Relaxed structures: ZnGaBi

One point defect at a time was put into ZnGaBi: Zn vacancy; Ga vacancy; Bi-on-Ga antisite. The perfect cell has 24 atoms. Its lattice was held, and the atoms relaxed.

ZnGaBi (F-43m), relaxed in r2SCAN (our DFT code):
{"group": "F-43m", "cell": {"a": 6.612}, "sites": [["Bi", "4c", 0.25, 0.25, 0.25], ["Ga", "4d", 0.25, 0.25, 0.75], ["Zn", "4a", 0, 0, 0]]}

ZnGaBi (F-43m), relaxed in WC (GPAW):
{"group": "F-43m", "cell": {"a": 6.565}, "sites": [["Bi", "4c", 0.25, 0.25, 0.25], ["Ga", "4d", 0.25, 0.25, 0.75], ["Zn", "4a", 0, 0, 0]]}

ZnGaBi (F-43m), relaxed in r2SCAN+SOC (our DFT code):
{"group": "F-43m", "cell": {"a": 6.631}, "sites": [["Bi", "4c", 0.25, 0.25, 0.25], ["Ga", "4d", 0.25, 0.25, 0.75], ["Zn", "4a", 0, 0, 0]]}

ZnGaBi (F-43m), relaxed in optB88-vdW (CP2K):
{"group": "F-43m", "cell": {"a": 6.791}, "sites": [["Bi", "4c", 0.25, 0.25, 0.25], ["Ga", "4d", 0.25, 0.25, 0.75], ["Zn", "4a", 0, 0, 0]]}

A neutral Zn vacancy in ZnGaBi (F-43m), 24-atom cell, relaxed in r2SCAN (our DFT code):
{"group": "F-43m", "cell": {"a": 13.223}, "sites": [["Bi", "16e", 0.1156, 0.1156, 0.8844], ["Bi", "16e", 0.1254, 0.1254, 0.3746], ["Ga", "16e", 0.124, 0.124, 0.124], ["Ga", "16e", 0.1307, 0.1307, 0.6307], ["Zn", "4b", 0, 0, 0.5], ["Zn", "24g", 0.0057, 0.25, 0.75]]}

A neutral Zn vacancy in ZnGaBi (F-43m), 24-atom cell, relaxed in PBEsol (our DFT code):
{"group": "F-43m", "cell": {"a": 13.119}, "sites": [["Bi", "16e", 0.1113, 0.1113, 0.8887], ["Bi", "16e", 0.126, 0.126, 0.374], ["Ga", "16e", 0.1279, 0.1279, 0.1279], ["Ga", "16e", 0.1288, 0.1288, 0.6288], ["Zn", "4b", 0, 0, 0.5], ["Zn", "24g", 0.0113, 0.25, 0.75]]}

A neutral Zn vacancy in ZnGaBi (F-43m), 24-atom cell, relaxed in WC (GPAW):
{"group": "F-43m", "cell": {"a": 13.129}, "sites": [["Bi", "16e", 0.1125, 0.1125, 0.8875], ["Bi", "16e", 0.126, 0.126, 0.374], ["Ga", "16e", 0.1267, 0.1267, 0.1267], ["Ga", "16e", 0.1287, 0.1287, 0.6287], ["Zn", "4b", 0, 0, 0.5], ["Zn", "24g", 0.0101, 0.25, 0.75]]}

A neutral Zn vacancy in ZnGaBi (F-43m), 24-atom cell, relaxed in r2SCAN+SOC (our DFT code):
{"group": "F-43m", "cell": {"a": 13.263}, "sites": [["Bi", "16e", 0.1143, 0.1143, 0.8857], ["Bi", "16e", 0.1253, 0.1253, 0.3747], ["Ga", "16e", 0.1251, 0.1251, 0.1251], ["Ga", "16e", 0.1309, 0.1309, 0.6309], ["Zn", "4b", 0, 0, 0.5], ["Zn", "24g", 0.0068, 0.25, 0.75]]}

A neutral Zn vacancy in ZnGaBi (F-43m), 24-atom cell, relaxed in optB88-vdW (CP2K):
{"group": "F-43m", "cell": {"a": 13.582}, "sites": [["Bi", "16e", 0.1149, 0.1149, 0.8851], ["Bi", "16e", 0.1261, 0.1261, 0.3739], ["Ga", "16e", 0.1249, 0.1249, 0.1249], ["Ga", "16e", 0.1277, 0.1277, 0.6277], ["Zn", "4b", 0, 0, 0.5], ["Zn", "24g", 0.0106, 0.25, 0.75]]}

A neutral Ga vacancy in ZnGaBi (F-43m), 24-atom cell, relaxed in r2SCAN (our DFT code):
{"group": "F-43m", "cell": {"a": 13.223}, "sites": [["Bi", "4a", 0, 0, 0], ["Bi", "4b", 0, 0, 0.5], ["Bi", "24g", 0.0054, 0.25, 0.75], ["Ga", "4c", 0.25, 0.25, 0.25], ["Ga", "24f", 0, 0, 0.2457], ["Zn", "16e", 0.1236, 0.1236, 0.6236], ["Zn", "16e", 0.1287, 0.1287, 0.1287]]}

A neutral Ga vacancy in ZnGaBi (F-43m), 24-atom cell, relaxed in PBEsol (our DFT code):
{"group": "F-43m", "cell": {"a": 13.119}, "sites": [["Bi", "4a", 0, 0, 0], ["Bi", "4b", 0, 0, 0.5], ["Bi", "24g", 0.0053, 0.25, 0.75], ["Ga", "4c", 0.25, 0.25, 0.25], ["Ga", "24f", 0, 0, 0.2461], ["Zn", "16e", 0.1238, 0.1238, 0.6238], ["Zn", "16e", 0.1285, 0.1285, 0.1285]]}

A neutral Ga vacancy in ZnGaBi (F-43m), 24-atom cell, relaxed in WC (GPAW):
{"group": "F-43m", "cell": {"a": 13.129}, "sites": [["Bi", "4a", 0, 0, 0], ["Bi", "4b", 0, 0, 0.5], ["Bi", "24g", 0.0053, 0.25, 0.75], ["Ga", "4c", 0.25, 0.25, 0.25], ["Ga", "24f", 0, 0, 0.2462], ["Zn", "16e", 0.124, 0.124, 0.624], ["Zn", "16e", 0.1285, 0.1285, 0.1285]]}

A neutral Ga vacancy in ZnGaBi (F-43m), 24-atom cell, relaxed in r2SCAN+SOC (our DFT code):
{"group": "F-43m", "cell": {"a": 13.263}, "sites": [["Bi", "4a", 0, 0, 0], ["Bi", "4b", 0, 0, 0.5], ["Bi", "24g", 0.0062, 0.25, 0.75], ["Ga", "4c", 0.25, 0.25, 0.25], ["Ga", "24f", 0, 0, 0.2454], ["Zn", "16e", 0.1233, 0.1233, 0.6233], ["Zn", "16e", 0.1286, 0.1286, 0.1286]]}

A neutral Ga vacancy in ZnGaBi (F-43m), 24-atom cell, relaxed in optB88-vdW (CP2K):
{"group": "F-43m", "cell": {"a": 13.582}, "sites": [["Bi", "4a", 0, 0, 0], ["Bi", "4b", 0, 0, 0.5], ["Bi", "24g", 0.0071, 0.25, 0.75], ["Ga", "4c", 0.25, 0.25, 0.25], ["Ga", "24f", 0, 0, 0.2429], ["Zn", "16e", 0.1234, 0.1234, 0.6234], ["Zn", "16e", 0.1312, 0.1312, 0.1312]]}

A neutral Bi-on-Ga antisite in ZnGaBi (F-43m), 24-atom cell, relaxed in r2SCAN (our DFT code):
{"group": "F-43m", "cell": {"a": 13.223}, "sites": [["Bi", "4a", 0, 0, 0], ["Bi", "4b", 0, 0, 0.5], ["Bi", "4d", 0.25, 0.25, 0.75], ["Bi", "24g", 0.0039, 0.25, 0.25], ["Ga", "4c", 0.25, 0.25, 0.25], ["Ga", "24f", 0, 0, 0.2481], ["Zn", "16e", 0.1209, 0.1209, 0.6209], ["Zn", "16e", 0.1246, 0.1246, 0.1246]]}

A neutral Bi-on-Ga antisite in ZnGaBi (F-43m), 24-atom cell, relaxed in PBEsol (our DFT code):
{"group": "F-43m", "cell": {"a": 13.119}, "sites": [["Bi", "4a", 0, 0, 0], ["Bi", "4b", 0, 0, 0.5], ["Bi", "4d", 0.25, 0.25, 0.75], ["Bi", "24g", 0.0036, 0.25, 0.25], ["Ga", "4c", 0.25, 0.25, 0.25], ["Ga", "24f", 0, 0, 0.2482], ["Zn", "16e", 0.121, 0.121, 0.621], ["Zn", "16e", 0.1244, 0.1244, 0.1244]]}

A neutral Bi-on-Ga antisite in ZnGaBi (F-43m), 24-atom cell, relaxed in WC (GPAW):
{"group": "F-43m", "cell": {"a": 13.129}, "sites": [["Bi", "4a", 0, 0, 0], ["Bi", "4b", 0, 0, 0.5], ["Bi", "4d", 0.25, 0.25, 0.75], ["Bi", "24g", 0.0037, 0.25, 0.25], ["Ga", "4c", 0.25, 0.25, 0.25], ["Ga", "24f", 0, 0, 0.2483], ["Zn", "16e", 0.121, 0.121, 0.621], ["Zn", "16e", 0.1244, 0.1244, 0.1244]]}

A neutral Bi-on-Ga antisite in ZnGaBi (F-43m), 24-atom cell, relaxed in r2SCAN+SOC (our DFT code):
{"group": "F-43m", "cell": {"a": 13.263}, "sites": [["Bi", "4a", 0, 0, 0], ["Bi", "4b", 0, 0, 0.5], ["Bi", "4d", 0.25, 0.25, 0.75], ["Bi", "24g", 0.0046, 0.25, 0.25], ["Ga", "4c", 0.25, 0.25, 0.25], ["Ga", "24f", 0, 0, 0.2482], ["Zn", "16e", 0.121, 0.121, 0.621], ["Zn", "16e", 0.1242, 0.1242, 0.1242]]}

A neutral Bi-on-Ga antisite in ZnGaBi (F-43m), 24-atom cell, relaxed in optB88-vdW (CP2K):
{"group": "F-43m", "cell": {"a": 13.582}, "sites": [["Bi", "4a", 0, 0, 0], ["Bi", "4b", 0, 0, 0.5], ["Bi", "4d", 0.25, 0.25, 0.75], ["Bi", "24g", 0.003, 0.25, 0.25], ["Ga", "4c", 0.25, 0.25, 0.25], ["Ga", "24f", 0, 0, 0.249], ["Zn", "16e", 0.1207, 0.1207, 0.6207], ["Zn", "16e", 0.1239, 0.1239, 0.1239]]}
